Relaxed structures from a DFT study of Ru on Al's site in Y3Al5O12 (Ia-3d)

They can include metastable forms and reference structures, such as a clean host or a free molecule. Learned potentials proposed many of the starting structures, and made any amorphous part.

A periodic cell (Al19O48RuY12, charge -1), relaxed in r2SCAN:
80
Lattice="6.0052 6.0052 -6.0052 6.0052 6.0052 6.0052 6.0052 -6.0052 -6.0052" pbc="T T T"
O 11.615 0.74 -10.06
Al 10.493 0.006 -8.948
O 13.237 2.415 -8.642
O 9.342 1.212 -8.37
Al 12.018 3.005 -7.522
O 8.428 3.379 -7.215
O 7.79 -0.394 -6.61
O 6.745 -4.052 -6.403
O 11.41 1.783 -6.401
O 12.612 4.214 -6.375
Al 9.011 -1.514 -6.001
Al 6.008 0.001 -6.007
Y 9 1.493 -6.002
Al 9.071 4.486 -6.002
Y 15.043 4.52 -6.015
O 6.652 1.762 -5.636
O 10.221 -0.367 -5.408
O 13.773 6.376 -5.362
O 7.959 5.609 -5.269
O 8.422 -2.634 -4.782
O 14.415 2.639 -4.788
O 9.65 3.337 -4.795
Y 6.01 -3.028 -4.519
Al 6.002 2.936 -4.486
Y 12.016 2.997 -4.515
O 6.378 -0.597 -4.217
O 12.381 0.646 -4.245
O 11.616 5.403 -4.225
O 8.646 1.218 -3.604
O 15.39 4.798 -3.585
O 9.378 7.231 -3.592
O 7.213 3.585 -3.381
O 13.23 8.408 -3.368
O 4.797 2.358 -3.334
Al 3.004 -3.002 -3.005
Y 4.523 -0.004 -2.994
Al 7.523 -0.005 -3.005
Y 10.527 -0.006 -2.973
Al 3.005 3.003 -3.004
Al 9.009 3.003 -3.004
Y 7.495 6.009 -3.033
Al 10.497 6.011 -3.002
Y 13.499 6.009 -3.013
O 13.224 3.644 -2.67
O 4.789 -2.401 -2.639
O 10.804 2.421 -2.628
O 8.64 -1.228 -2.422
O 2.628 1.206 -2.422
O 9.373 4.788 -2.402
O 6.405 0.602 -1.78
O 5.637 5.367 -1.764
O 11.643 6.605 -1.792
Y 6.003 3.012 -1.49
Al 12.017 3.064 -1.521
Y 12.005 9.037 -1.486
O 8.365 2.673 -1.211
O 3.605 3.368 -1.219
O 9.59 8.639 -1.231
O 10.047 0.402 -0.75
O 4.244 -0.37 -0.641
O 7.798 6.375 -0.599
O 11.374 4.243 -0.372
Al 6.007 0 0
Y 2.977 1.487 0.004
Al 8.942 1.521 -0.006
Y 9.021 4.518 -0.005
Al 6.007 6.007 -0.001
Al 9.009 7.522 -0.007
O 5.409 1.792 0.367
O 6.608 4.226 0.396
O 11.262 10.046 0.4
O 10.232 6.403 0.6
O 9.592 2.626 1.205
Al 6.001 3.002 1.514
O 8.68 4.797 2.357
O 4.778 3.585 2.632
Al 7.526 6.001 2.934
Al 3.003 3.002 3
O 6.408 5.255 4.039
Ru 6 5.999 5.998

A periodic cell (Al19O48RuY12, charge +1, atomic moments summing to 1.9 μB), relaxed in r2SCAN:
80
Lattice="6.0052 6.0052 -6.0052 6.0052 6.0052 6.0052 6.0052 -6.0052 -6.0052" pbc="T T T"
O 11.632 0.64 -10.155
Al 10.483 -0.016 -8.961
O 13.227 2.4 -8.638
O 9.365 1.215 -8.393
Al 12.009 2.996 -7.505
O 8.394 3.375 -7.224
O 7.788 -0.372 -6.615
O 6.65 -4.145 -6.388
O 11.405 1.782 -6.377
O 12.614 4.214 -6.375
Al 9.002 -1.497 -6.009
Y 9.001 1.494 -6.013
Al 9.058 4.475 -6.022
Y 14.956 4.483 -6.023
O 6.614 1.778 -5.64
O 10.221 -0.367 -5.403
O 7.865 5.624 -5.366
O 13.789 6.372 -5.398
O 8.407 -2.628 -4.79
O 14.408 2.63 -4.792
O 9.627 3.356 -4.792
Y 6.022 -2.941 -4.487
Al 6.021 2.954 -4.476
Y 12.007 2.998 -4.509
O 6.375 -0.602 -4.216
O 12.379 0.609 -4.228
O 11.639 5.398 -4.225
O 8.636 1.214 -3.611
O 15.386 4.789 -3.619
O 9.382 7.223 -3.608
O 4.791 2.384 -3.358
O 7.225 3.618 -3.377
O 13.228 8.401 -3.379
Y 10.489 -0.017 -3.063
Al 3.004 -3.003 -3.004
Y 4.509 0.005 -2.999
Al 7.505 0.003 -2.999
Al 3.004 3.004 -3.004
Al 9.009 3.002 -3.004
Al 10.511 6.003 -3.011
Y 13.505 6.001 -3.01
Y 7.534 6.02 -2.943
O 4.792 -2.396 -2.63
O 10.794 2.386 -2.632
O 13.227 3.621 -2.649
O 8.635 -1.217 -2.402
O 2.632 1.219 -2.389
O 9.384 4.789 -2.397
O 6.378 0.607 -1.784
O 5.641 5.398 -1.78
O 11.641 6.608 -1.794
Y 6.012 3.01 -1.5
Al 11.996 3.051 -1.532
Y 11.995 8.947 -1.527
O 8.391 2.647 -1.217
O 3.61 3.378 -1.215
O 9.61 8.636 -1.219
O 4.229 -0.368 -0.612
O 10.154 0.38 -0.642
O 7.798 6.375 -0.603
O 11.403 4.228 -0.37
Ru 0.002 0 -0.002
Al 6.006 0.001 -0.001
Y 3.064 1.521 0.016
Al 8.962 1.529 0.014
Y 9.016 4.51 0.001
Al 6.007 6.005 -0.001
Al 12.011 6.006 -0.003
Al 9.016 7.505 0.001
O 5.405 1.794 0.366
O 6.613 4.223 0.37
O 11.37 10.15 0.379
O 10.229 6.378 0.606
O 9.624 2.63 1.216
Al 6.009 3.01 1.499
O 8.654 4.789 2.383
O 4.789 3.608 2.629
Al 3.004 3.003 3
Al 7.538 6.021 2.953
O 6.39 5.366 4.147

A periodic cell (Al19O48RuY12, charge +3, atomic moments summing to 1.9 μB), relaxed in r2SCAN:
80
Lattice="6.0052 6.0052 -6.0052 6.0052 6.0052 6.0052 6.0052 -6.0052 -6.0052" pbc="T T T"
O 11.623 0.591 -10.223
Al 10.466 -0.036 -8.958
O 13.218 2.383 -8.64
O 9.378 1.22 -8.399
Al 12.003 2.987 -7.498
O 8.371 3.394 -7.232
O 7.786 -0.361 -6.619
O 6.606 -4.196 -6.379
O 11.401 1.776 -6.365
O 12.613 4.209 -6.376
Al 8.991 -1.495 -6.016
Y 8.994 1.494 -6.016
Al 9.067 4.469 -6.028
Y 14.908 4.458 -6.012
O 6.606 1.782 -5.645
O 10.218 -0.372 -5.402
O 7.802 5.625 -5.415
O 13.8 6.366 -5.412
O 8.396 -2.629 -4.793
O 14.396 2.619 -4.79
O 9.62 3.363 -4.791
Y 6.033 -2.881 -4.477
Al 6.036 2.95 -4.475
Y 12.007 3.005 -4.502
O 6.376 -0.6 -4.211
O 12.376 0.592 -4.215
O 11.648 5.395 -4.23
O 8.628 1.212 -3.617
O 15.384 4.782 -3.637
O 9.377 7.216 -3.624
O 4.793 2.398 -3.373
O 7.231 3.64 -3.386
O 13.227 8.394 -3.385
Y 10.467 -0.014 -3.111
Al 3.004 -3.003 -3.005
Y 4.508 0.021 -2.998
Al 7.498 0.005 -2.986
Al 3.004 3.003 -3.004
Al 9.009 3.002 -3.004
Al 10.519 6.001 -3.022
Y 13.504 5.984 -3.012
Y 7.557 6.018 -2.896
O 4.793 -2.389 -2.625
O 10.788 2.364 -2.622
O 13.226 3.608 -2.634
O 8.641 -1.209 -2.386
O 2.634 1.225 -2.371
O 9.391 4.792 -2.391
O 6.368 0.61 -1.779
O 5.645 5.415 -1.793
O 11.641 6.607 -1.797
Y 6.013 3.003 -1.504
Al 11.982 3.056 -1.533
Y 11.985 8.887 -1.536
O 8.399 2.64 -1.218
O 3.623 3.388 -1.218
O 9.621 8.636 -1.216
O 4.218 -0.361 -0.597
O 10.218 0.38 -0.594
O 7.801 6.379 -0.606
O 11.411 4.223 -0.364
Ru 0.002 -0.001 -0.003
Al 6.006 0.001 -0.001
Y 3.111 1.547 0.004
Al 8.952 1.535 0.019
Y 9.023 4.512 0.005
Al 6.007 6.006 -0.001
Al 12.011 6.005 -0.002
Al 9.028 7.503 0.008
O 5.406 1.797 0.367
O 6.617 4.23 0.358
O 11.413 10.201 0.37
O 10.231 6.368 0.611
O 9.647 2.611 1.223
Al 6.014 3.019 1.491
O 8.64 4.784 2.389
O 4.798 3.624 2.631
Al 7.554 6.042 2.949
Al 3.004 3.003 3.001
O 6.398 5.414 4.215

A periodic cell (Al19O48RuY12, atomic moments summing to 1 μB), relaxed in r2SCAN:
80
Lattice="6.0052 6.0052 -6.0052 6.0052 6.0052 6.0052 6.0052 -6.0052 -6.0052" pbc="T T T"
O 11.637 0.718 -10.071
Al 10.493 0.003 -8.949
O 13.241 2.418 -8.625
O 9.352 1.216 -8.372
Al 12.013 3.003 -7.505
O 8.414 3.376 -7.216
O 7.789 -0.379 -6.606
O 6.694 -4.107 -6.385
O 11.408 1.783 -6.384
O 12.616 4.216 -6.369
Al 9.008 -1.502 -6.002
Al 6.007 0 -6.004
Y 9.001 1.496 -6.003
Al 9.059 4.485 -6.011
Y 14.987 4.496 -6.011
O 6.627 1.775 -5.635
O 10.223 -0.367 -5.4
O 13.783 6.373 -5.385
O 7.9 5.625 -5.321
O 8.415 -2.629 -4.783
O 14.416 2.636 -4.789
O 9.637 3.353 -4.789
Y 6.015 -2.99 -4.494
Al 6.008 2.954 -4.481
Y 12.014 2.997 -4.505
O 6.377 -0.598 -4.214
O 12.387 0.63 -4.24
O 11.632 5.404 -4.222
O 8.641 1.219 -3.605
O 15.392 4.797 -3.597
O 9.381 7.225 -3.598
O 7.219 3.603 -3.376
O 13.232 8.403 -3.376
O 4.793 2.374 -3.345
Al 3.006 -3.002 -3.002
Y 4.51 -0.001 -2.997
Al 7.513 0.001 -3
Y 10.515 -0.012 -3.026
Al 3.006 3.003 -3
Al 9.011 3.003 -3.001
Y 7.509 6.022 -2.978
Al 10.507 6.005 -3.002
Y 13.505 6.007 -3.004
O 13.231 3.633 -2.655
O 4.792 -2.397 -2.629
O 10.803 2.402 -2.626
O 8.64 -1.218 -2.404
O 2.63 1.21 -2.403
O 9.379 4.788 -2.398
O 6.388 0.603 -1.781
O 5.637 5.377 -1.763
O 11.643 6.605 -1.788
Y 6.01 3.012 -1.493
Al 12.013 3.053 -1.522
Y 12.009 8.994 -1.512
O 8.384 2.651 -1.213
O 3.606 3.371 -1.212
O 9.608 8.638 -1.22
O 10.12 0.38 -0.682
O 4.237 -0.368 -0.619
O 7.8 6.376 -0.603
O 11.393 4.23 -0.366
Ru 0.003 -0.001 0
Al 6.007 0.001 0.002
Y 3.035 1.508 0.012
Al 8.962 1.52 0.008
Y 9.019 4.511 -0.002
Al 6.009 6.006 0.002
Al 9.014 7.511 -0.001
O 5.405 1.793 0.367
O 6.614 4.223 0.384
O 11.328 10.113 0.381
O 10.231 6.387 0.605
O 9.608 2.63 1.213
Al 6.008 3.004 1.505
O 8.67 4.79 2.368
O 4.78 3.592 2.623
Al 7.531 6.004 2.946
Al 3.006 3.003 3.004
O 6.385 5.289 4.067

A periodic cell (Al19O48RuY12, charge +2, atomic moments summing to 2.9 μB), relaxed in r2SCAN:
80
Lattice="6.0052 6.0052 -6.0052 6.0052 6.0052 6.0052 6.0052 -6.0052 -6.0052" pbc="T T T"
O 11.638 0.608 -10.195
Al 10.481 -0.025 -8.961
O 13.223 2.391 -8.641
O 9.375 1.216 -8.402
Al 12.006 2.99 -7.503
O 8.383 3.378 -7.228
O 7.787 -0.364 -6.617
O 6.615 -4.189 -6.382
O 11.402 1.781 -6.371
O 12.613 4.211 -6.377
Al 8.997 -1.495 -6.013
Al 6.006 0 -6.007
Y 9.003 1.495 -6.017
Al 9.058 4.474 -6.032
Y 14.916 4.468 -6.02
O 6.605 1.784 -5.644
O 10.218 -0.369 -5.405
O 7.823 5.631 -5.398
O 13.795 6.367 -5.408
O 8.397 -2.632 -4.795
O 14.403 2.625 -4.792
O 9.618 3.367 -4.792
Y 6.019 -2.903 -4.472
Al 6.032 2.954 -4.475
Y 12.004 2.999 -4.506
O 6.376 -0.601 -4.213
O 12.375 0.6 -4.223
O 11.646 5.396 -4.226
O 8.63 1.216 -3.617
O 15.39 4.785 -3.631
O 9.38 7.218 -3.617
O 4.791 2.394 -3.369
O 7.228 3.629 -3.38
O 13.227 8.395 -3.384
Y 10.474 -0.013 -3.103
Al 3.004 -3.003 -3.005
Y 4.506 0.01 -3
Al 7.502 0.006 -2.992
Al 3.004 3.003 -3.004
Al 9.01 3.003 -3.004
Al 10.515 6 -3.016
Y 13.507 5.996 -3.008
Y 7.548 6.018 -2.905
O 4.792 -2.391 -2.626
O 10.791 2.376 -2.628
O 13.228 3.612 -2.638
O 8.638 -1.212 -2.392
O 2.628 1.222 -2.378
O 9.389 4.79 -2.392
O 6.371 0.609 -1.783
O 5.645 5.407 -1.786
O 11.641 6.607 -1.795
Y 6.015 3.008 -1.499
Al 11.986 3.052 -1.533
Y 11.999 8.908 -1.541
O 8.4 2.637 -1.217
O 3.616 3.382 -1.216
O 9.621 8.639 -1.214
O 4.223 -0.363 -0.602
O 10.196 0.374 -0.611
O 7.8 6.376 -0.604
O 11.412 4.222 -0.364
Ru 0.002 0 -0.003
Al 6.006 0 -0.001
Y 3.103 1.538 0.011
Al 8.961 1.531 0.023
Y 9.015 4.51 0.007
Al 6.007 6.005 -0.001
Al 9.022 7.501 0.004
O 5.405 1.794 0.367
O 6.617 4.225 0.363
O 11.404 10.194 0.373
O 10.231 6.371 0.609
O 9.636 2.626 1.219
Al 6.012 3.015 1.494
O 8.643 4.788 2.392
O 4.795 3.615 2.631
Al 3.004 3.003 3.001
Al 7.539 6.031 2.951
O 6.382 5.397 4.186

A periodic cell (Al19O48RuY12, charge -1, atomic moments summing to 1.9 μB), relaxed in r2SCAN:
80
Lattice="6.0052 6.0052 -6.0052 6.0052 6.0052 6.0052 6.0052 -6.0052 -6.0052" pbc="T T T"
O 11.637 0.584 -10.221
Al 10.502 -0.004 -9.004
O 13.159 2.455 -8.631
O 9.38 1.223 -8.414
Al 11.957 3.004 -7.512
O 8.411 3.373 -7.219
O 7.822 -0.364 -6.597
O 12.678 4.191 -6.463
O 6.595 -4.223 -6.357
O 11.392 1.78 -6.374
Al 9.027 -1.492 -6.01
Al 6.023 0.027 -6.003
Y 9.003 1.511 -6.006
Al 9.022 4.5 -6
Y 15.008 4.511 -5.971
Al 12.075 5.938 -6.046
Al 6.003 5.99 -6.002
O 6.649 1.803 -5.566
O 10.231 -0.361 -5.394
O 7.781 5.608 -5.425
O 13.828 6.4 -5.447
O 8.341 -2.547 -4.805
O 14.423 2.616 -4.776
O 9.616 3.368 -4.786
Y 6.004 -3.007 -4.491
Y 12.07 2.946 -4.509
Al 5.996 3.012 -4.483
O 11.949 5.128 -4.336
O 6.36 -0.581 -4.204
O 12.388 0.564 -4.221
O 9.062 7.409 -3.671
O 8.65 1.226 -3.603
O 15.379 4.777 -3.585
Ru 10.486 6.104 -3.439
O 13.24 8.439 -3.374
O 4.788 2.395 -3.35
O 7.201 3.598 -3.347
Al 8.928 -2.914 -2.99
Y 4.495 -0.004 -3.004
Al 7.5 0.032 -3.009
Y 10.514 0.001 -2.995
Al 3.011 2.995 -2.976
Al 9.021 3.009 -3.008
Y 7.527 5.988 -2.987
Y 13.461 6.017 -2.963
O 4.754 -2.38 -2.639
O 10.815 2.386 -2.634
O 13.269 3.558 -2.573
O 8.632 -1.168 -2.393
O 2.635 1.198 -2.387
O 9.333 4.751 -2.357
O 6.37 0.633 -1.782
O 5.621 5.391 -1.778
O 11.785 6.734 -1.7
Y 6.026 2.978 -1.486
Al 12.011 3.007 -1.489
Y 11.991 8.952 -1.493
O 8.411 2.62 -1.224
O 3.654 3.342 -1.175
O 9.571 8.667 -1.22
O 4.245 -0.391 -0.612
O 10.239 0.364 -0.607
O 7.781 6.373 -0.59
O 11.421 4.233 -0.363
Y 9.045 4.515 -0.054
Y 2.958 1.497 0.032
Al 9.038 1.512 -0.011
Al 5.996 5.987 -0.003
Al 9.007 7.51 -0.018
O 6.577 4.176 0.361
O 11.389 10.208 0.375
O 5.369 1.669 0.533
O 10.228 6.393 0.599
O 9.627 2.65 1.199
Al 5.989 2.995 1.536
O 8.641 4.796 2.382
O 4.759 3.622 2.636
Al 8.998 3.01 2.994
Al 7.509 5.988 3.01
O 6.371 5.404 4.22

A periodic cell (Al19O48RuY12, charge -1, atomic moments summing to 3.7 μB), relaxed in r2SCAN:
80
Lattice="6.0052 6.0052 -6.0052 6.0052 6.0052 6.0052 6.0052 -6.0052 -6.0052" pbc="T T T"
O 11.632 0.583 -10.227
Al 10.503 -0.002 -9.006
O 13.166 2.439 -8.637
O 9.389 1.228 -8.414
Al 11.966 3.004 -7.513
O 8.414 3.368 -7.214
O 7.836 -0.359 -6.592
O 12.673 4.195 -6.458
O 6.599 -4.224 -6.365
O 11.384 1.795 -6.366
Al 9.035 -1.487 -6.008
Al 6.033 0.014 -5.989
Al 12.005 -0.001 -5.998
Y 9.004 1.512 -5.99
Al 9.017 4.504 -5.996
Y 15.01 4.504 -5.993
Al 6.007 5.989 -6.006
O 6.645 1.799 -5.57
O 10.239 -0.359 -5.385
O 7.778 5.611 -5.423
O 13.843 6.381 -5.435
O 8.351 -2.547 -4.806
O 14.424 2.626 -4.784
O 9.608 3.389 -4.763
Y 6.005 -3.004 -4.501
Al 5.979 3.002 -4.491
Y 12.058 2.982 -4.508
O 11.938 5.204 -4.344
O 6.366 -0.594 -4.211
O 12.386 0.593 -4.211
O 9.091 7.378 -3.72
O 8.648 1.217 -3.606
O 15.389 4.777 -3.591
O 4.774 2.385 -3.358
O 7.18 3.59 -3.365
O 13.245 8.431 -3.387
Ru 10.512 6.081 -3.254
Al 8.938 -2.937 -3.009
Y 4.496 -0.004 -3.007
Al 7.506 0.014 -3.013
Y 10.519 0.005 -2.996
Al 3.007 2.994 -2.983
Al 8.981 2.996 -2.982
Y 7.496 5.988 -2.979
Y 13.511 6.014 -2.974
O 4.762 -2.381 -2.64
O 10.799 2.403 -2.628
O 13.258 3.57 -2.59
O 8.643 -1.186 -2.4
O 2.634 1.203 -2.39
O 9.195 4.699 -2.264
O 6.371 0.607 -1.801
O 5.617 5.405 -1.773
O 11.825 6.715 -1.683
Y 6.014 2.986 -1.496
Al 12.011 3.007 -1.493
Y 12.01 8.964 -1.499
O 8.372 2.57 -1.208
O 3.635 3.358 -1.19
O 9.584 8.64 -1.238
O 4.24 -0.383 -0.598
O 10.245 0.36 -0.612
O 7.767 6.395 -0.583
O 11.425 4.232 -0.368
Al 6.068 -0.036 -0.045
Y 2.978 1.501 0.023
Al 9.042 1.498 -0.002
Y 9.014 4.506 -0.038
Al 9.009 7.506 -0.014
O 5.417 1.747 0.395
O 6.593 4.208 0.364
O 11.386 10.204 0.364
O 10.227 6.385 0.6
O 9.632 2.644 1.201
Al 6.001 2.993 1.508
O 8.637 4.795 2.4
O 4.769 3.6 2.623
Al 9.005 3.013 2.995
Al 7.507 5.996 3.01
O 6.373 5.396 4.216

A periodic cell (Al19O48RuY12, charge +1), relaxed in r2SCAN:
80
Lattice="6.0052 6.0052 -6.0052 6.0052 6.0052 6.0052 6.0052 -6.0052 -6.0052" pbc="T T T"
O 11.636 0.603 -10.219
Al 10.513 -0.008 -9.003
Al 9.017 2.994 -8.999
O 13.222 2.401 -8.644
O 9.391 1.208 -8.392
Al 12.006 2.998 -7.507
O 8.416 3.367 -7.211
O 7.804 -0.372 -6.591
O 6.609 -4.22 -6.373
O 11.411 1.775 -6.378
O 12.624 4.209 -6.378
Al 9.024 -1.504 -5.998
Y 9.021 1.494 -6.003
Al 9.014 4.502 -5.997
Y 15.024 4.497 -6.001
Al 6.008 6.004 -6.001
Al 6.034 -0.018 -5.939
O 6.619 1.78 -5.624
O 10.236 -0.374 -5.392
O 7.796 5.632 -5.388
O 13.811 6.362 -5.41
O 8.408 -2.635 -4.787
O 14.421 2.623 -4.791
O 9.621 3.386 -4.765
Y 6.001 -3.008 -4.507
Y 12.044 2.944 -4.512
Al 5.999 2.991 -4.497
O 11.754 5.348 -4.267
O 6.379 -0.627 -4.199
O 12.389 0.596 -4.214
O 9.29 7.265 -3.659
O 8.644 1.191 -3.619
O 15.397 4.782 -3.61
O 4.789 2.384 -3.365
O 7.217 3.584 -3.363
O 13.235 8.392 -3.368
Al 8.992 -2.949 -2.986
Y 4.501 -0.009 -2.999
Al 7.511 -0.009 -2.999
Y 10.521 -0.009 -2.999
Al 8.986 2.927 -3.009
Al 3.011 2.997 -3.003
Y 7.439 6.003 -3
Ru 10.513 5.976 -2.987
Y 13.587 5.998 -2.999
O 4.79 -2.401 -2.634
O 10.796 2.398 -2.639
O 13.231 3.604 -2.632
O 8.645 -1.208 -2.381
O 2.635 1.21 -2.398
O 9.267 4.723 -2.333
O 6.378 0.61 -1.801
O 5.634 5.387 -1.785
O 11.75 6.667 -1.733
Y 6.004 2.998 -1.493
Al 12.013 2.998 -1.502
Y 12.046 9.054 -1.486
O 8.4 2.616 -1.21
O 3.611 3.371 -1.216
O 9.621 8.615 -1.23
O 4.226 -0.368 -0.594
O 10.235 0.36 -0.606
O 7.796 6.367 -0.607
O 11.404 4.232 -0.39
Al 6.034 0.005 -0.06
Y 2.981 1.504 -0.049
Al 9.023 1.491 0
Al 6.008 5.994 0.003
Al 9.016 7.496 -0.002
Y 8.98 4.483 0.061
O 5.401 1.763 0.386
O 6.609 4.208 0.377
O 11.411 10.222 0.381
O 10.232 6.359 0.599
O 9.619 2.619 1.224
Al 6.009 2.989 1.508
O 8.64 4.781 2.405
O 4.794 3.593 2.645
Al 7.512 5.998 3.008
O 6.384 5.397 4.223

A periodic cell (Al19O48RuY12, charge +1, atomic moments summing to 1.9 μB), relaxed in r2SCAN:
80
Lattice="6.0052 6.0052 -6.0052 6.0052 6.0052 6.0052 6.0052 -6.0052 -6.0052" pbc="T T T"
O 11.617 0.611 -10.233
Al 10.51 -0.001 -9.008
O 13.195 2.426 -8.636
O 9.406 1.227 -8.396
Al 11.986 3.017 -7.498
O 8.414 3.376 -7.215
O 7.818 -0.373 -6.587
O 6.6 -4.214 -6.381
O 11.397 1.79 -6.369
O 12.616 4.222 -6.368
Al 9.03 -1.509 -5.992
Al 6.039 -0.022 -5.958
Al 12.003 -0.002 -5.997
Y 9.018 1.505 -6.002
Al 9.007 4.51 -5.999
Y 15.028 4.502 -6.007
O 6.604 1.78 -5.65
O 10.232 -0.369 -5.383
O 7.776 5.63 -5.409
O 13.827 6.381 -5.429
O 8.406 -2.641 -4.785
O 14.421 2.628 -4.795
O 9.62 3.404 -4.764
Y 5.992 -3 -4.512
Al 5.984 2.987 -4.513
Y 12.055 2.951 -4.5
O 6.376 -0.617 -4.207
O 12.379 0.609 -4.209
O 11.845 5.36 -4.221
O 8.638 1.206 -3.624
O 15.409 4.779 -3.614
O 9.183 7.224 -3.632
O 4.782 2.38 -3.372
O 7.195 3.582 -3.375
O 13.243 8.41 -3.377
Al 3.009 -2.995 -3.002
Al 8.966 -2.946 -2.983
Y 4.504 0 -3.006
Al 7.507 0.002 -3.006
Y 10.508 0.001 -3.001
Al 3.011 2.995 -3.004
Al 8.972 2.954 -3.022
Y 7.397 6.004 -2.997
Ru 10.509 6.003 -3.045
Y 13.625 6.005 -2.994
O 4.779 -2.379 -2.634
O 10.784 2.432 -2.641
O 13.247 3.597 -2.624
O 8.636 -1.199 -2.384
O 2.636 1.206 -2.392
O 9.2 4.799 -2.366
O 6.377 0.621 -1.803
O 5.609 5.392 -1.776
O 11.81 6.627 -1.798
Y 5.994 2.999 -1.497
Al 12.012 3.012 -1.506
Y 12.043 9.051 -1.505
O 8.41 2.646 -1.222
O 3.617 3.367 -1.212
O 9.615 8.615 -1.242
O 4.235 -0.364 -0.571
O 10.236 0.37 -0.623
O 7.772 6.382 -0.595
O 11.399 4.241 -0.395
Al 6.05 0.018 -0.057
Al 12.005 0 -0.008
Y 2.964 1.499 -0.049
Al 9.034 1.511 -0.017
Y 8.975 4.51 0.046
Al 9.007 7.502 -0.012
O 5.396 1.757 0.401
O 6.599 4.211 0.374
O 11.4 10.22 0.365
O 10.236 6.37 0.573
O 9.62 2.638 1.213
Al 6.006 2.993 1.507
O 8.639 4.797 2.392
O 4.775 3.574 2.638
Al 7.508 6.004 3.003
O 6.373 5.393 4.209

A periodic cell (Al19O48RuY12, charge +3, atomic moments summing to 1.8 μB), relaxed in r2SCAN:
80
Lattice="6.0052 6.0052 -6.0052 6.0052 6.0052 6.0052 6.0052 -6.0052 -6.0052" pbc="T T T"
O 11.635 0.63 -10.211
Al 10.51 0 -9.008
Al 9.017 2.993 -8.983
O 13.254 2.405 -8.645
O 9.386 1.202 -8.379
Al 12.012 3.007 -7.509
O 8.412 3.383 -7.206
O 7.762 -0.365 -6.605
O 6.603 -4.204 -6.389
O 11.425 1.762 -6.4
O 12.586 4.23 -6.347
Al 5.997 -5.981 -5.997
Al 9.006 -1.498 -6.001
Y 9.018 1.504 -6.018
Al 9.013 4.518 -5.995
Y 15.026 4.502 -5.994
Al 6.031 -0.042 -5.871
O 6.575 1.773 -5.669
O 10.221 -0.368 -5.407
O 7.813 5.669 -5.359
O 13.77 6.371 -5.409
O 8.436 -2.662 -4.778
O 14.418 2.622 -4.805
O 9.63 3.403 -4.761
Y 5.994 -3.015 -4.512
Y 12.071 2.864 -4.524
Al 6.007 2.997 -4.503
O 6.378 -0.65 -4.179
O 12.39 0.584 -4.231
O 11.645 5.372 -4.232
O 8.635 1.179 -3.655
O 15.39 4.803 -3.633
O 9.377 7.231 -3.631
O 4.793 2.404 -3.371
O 7.25 3.6 -3.368
O 13.206 8.359 -3.339
Al 8.981 -2.867 -2.963
Y 4.49 0 -3.004
Al 7.507 0.001 -3.004
Y 10.522 0.001 -3.002
Al 8.982 2.87 -3.044
Y 7.381 6.004 -3.001
Ru 10.509 6.002 -3.018
Y 13.638 6.005 -3
O 10.793 2.403 -2.657
O 13.208 3.649 -2.666
O 4.793 -2.404 -2.635
O 8.635 -1.176 -2.353
O 2.625 1.228 -2.418
O 9.386 4.784 -2.371
O 6.379 0.65 -1.826
O 5.629 5.375 -1.8
O 11.627 6.628 -1.785
Y 5.995 3.015 -1.497
Al 12.005 3.016 -1.515
Y 12.066 9.145 -1.482
O 8.437 2.664 -1.23
O 3.589 3.398 -1.242
O 9.629 8.613 -1.245
O 4.223 -0.348 -0.601
O 10.222 0.369 -0.6
O 7.811 6.342 -0.647
O 11.389 4.247 -0.396
Al 6.035 0.039 -0.136
Y 2.945 1.522 -0.139
Al 9.008 1.5 -0.007
Al 5.996 5.98 -0.009
Al 9.014 7.494 -0.014
Y 8.953 4.484 0.137
O 5.383 1.756 0.399
O 6.603 4.203 0.381
O 11.426 10.249 0.395
O 10.227 6.354 0.6
O 9.593 2.607 1.241
Al 6.001 2.99 1.514
O 8.63 4.776 2.417
O 4.786 3.602 2.654
Al 7.508 6.005 3.002
Al 9.018 9.017 2.977
O 6.385 5.42 4.229

A periodic cell (Al19O48RuY12, charge -3), relaxed in r2SCAN:
80
Lattice="6.0052 6.0052 -6.0052 6.0052 6.0052 6.0052 6.0052 -6.0052 -6.0052" pbc="T T T"
O 11.651 0.59 -10.236
Al 10.527 0.009 -9.001
Al 9.021 2.982 -8.971
O 13.201 2.408 -8.637
O 9.389 1.217 -8.376
Al 11.996 2.983 -7.514
O 8.47 3.365 -7.135
O 7.807 -0.35 -6.586
O 12.722 4.202 -6.525
O 6.54 -4.149 -6.429
O 11.342 1.835 -6.335
Al 9.024 -1.478 -6.03
Al 12.015 0.038 -5.996
Y 8.992 1.507 -5.979
Y 15.007 4.51 -5.981
Al 9.054 4.555 -5.956
O 6.605 1.774 -5.615
O 7.782 5.656 -5.468
O 13.892 6.386 -5.474
O 10.236 -0.352 -5.41
O 8.354 -2.529 -4.817
O 14.451 2.653 -4.777
O 9.67 3.584 -4.603
Y 6.032 -3.046 -4.53
Al 5.977 2.991 -4.516
Y 12.043 3.092 -4.458
O 12.047 5.288 -4.488
O 6.364 -0.586 -4.214
O 12.401 0.583 -4.204
O 9.215 7.359 -3.773
O 8.628 1.213 -3.664
O 15.409 4.79 -3.585
O 4.793 2.394 -3.356
O 7.2 3.541 -3.415
O 13.233 8.42 -3.351
Ru 10.621 5.268 -3.103
Al 8.981 -2.998 -3.044
Y 4.511 -0.017 -2.988
Al 7.52 -0.008 -3.036
Y 10.534 -0.002 -3.004
Al 3.03 2.994 -2.982
Y 13.397 5.978 -2.979
Y 7.66 6.051 -3.02
Al 8.961 2.946 -2.901
O 4.784 -2.408 -2.641
O 10.725 2.22 -2.578
O 13.324 3.522 -2.579
O 8.668 -1.197 -2.436
O 2.674 1.192 -2.398
O 8.974 4.607 -2.054
O 6.392 0.613 -1.84
O 5.659 5.43 -1.773
O 11.645 6.626 -1.708
Al 11.863 3.215 -1.604
Y 6.043 3.051 -1.512
Y 11.934 8.895 -1.514
O 8.325 2.486 -1.18
O 3.667 3.378 -1.19
O 9.59 8.648 -1.233
O 4.269 -0.369 -0.624
O 10.263 0.327 -0.602
O 7.753 6.45 -0.543
O 11.356 4.239 -0.235
Al 6.117 0.01 -0.101
Al 12.028 0.028 -0.032
Al 9.09 1.485 0.003
Al 11.978 6.008 0.009
Al 9.007 7.527 0.001
Y 3.029 1.523 0.069
Y 8.964 4.511 0.072
O 5.467 1.782 0.327
O 11.401 10.192 0.343
O 6.605 4.226 0.392
O 10.19 6.4 0.663
O 9.618 2.618 1.237
Al 6.013 2.974 1.499
O 8.633 4.767 2.469
O 4.787 3.59 2.605
Al 7.514 6.011 3.033
O 6.378 5.378 4.212
